Cubic Ca2BiTaO6 from first principles

This crystal was modelled from Ba2BiTaO6 (Amm2; itself made from BaTiO3 by substitution) by replacing Ba by Sr, then replacing Sr by Ca, then relaxing it anew from a structure of space group Fm-3m.

Method
r2SCAN: meta-GGA DFT (VASP), gave the structure
PBE0@PBE: hybrid DFT (GPAW), at the r2SCAN geometry
PBEsol: plane-wave DFT (GPAW), relaxed for itself

Computing times, on virtual CPUs of a shared Intel Xeon server
Method | k-points | One run
r2SCAN (VASP) | 6×6×6 | not given
r2SCAN (GPAW) | 6×6×6 | 22 min on 6 CPUs
PBEsol (GPAW) | 6×6×6 | 15 min on 2 CPUs
PBE0@PBE (GPAW) | 3×3×3 | 2.3 min on 4 CPUs
One run is the wall time to compute the 10-atom cell from scratch, at fixed geometry with those k-points, plus any analysis of its bands, orbitals and charges, which differs between methods.

A machine-learned potential finds that this structure, once disturbed, distorts and gains at least 287 meV per atom. The PBE0@PBE k-mesh misses a band edge, which was reached by a step of 0.35 eV along the r2SCAN bands. Spin-orbit coupling is left out of the properties listed below, though the crystal holds Bi.

Properties
Property | Method and value
Band gap (eV) | r2SCAN gives 2.30, PBE0@PBE gives 3.62, PBEsol gives 1.71
Formation energy (eV/atom) | r2SCAN gives −2.506, PBEsol gives −2.308
Volume per atom (Å³) | r2SCAN gives 15.11, PBEsol gives 15.02
Harmonic-mean electron mass (m_e) | r2SCAN gives 0.620
Harmonic-mean hole mass (m_e) | r2SCAN gives 0.34, PBEsol gives 0.34
Highest TO phonon at Γ (cm⁻¹) | PBEsol gives 855

In r2SCAN the gap is direct; the valence edge is mainly O p and Bi s; the conduction edge is mainly Ta d.

Stability
At 0 K, PBEsol finds it unstable, with imaginary vibration at the zone centre (down to 248i cm⁻¹). In r2SCAN another structure, of space group C2/m, lies 263 meV/atom lower.

Structure
Cubic, Fm-3m (No. 225), with a = 8.455 Å
O 24e (0, 0, 0.267)
Ca 8c (1/4, 1/4, 1/4)
Ta 4b (0, 0, 1/2)
Bi 4a (0, 0, 0)

Ta has 6 O at 1.97 Å; Bi has 6 O at 2.26 Å.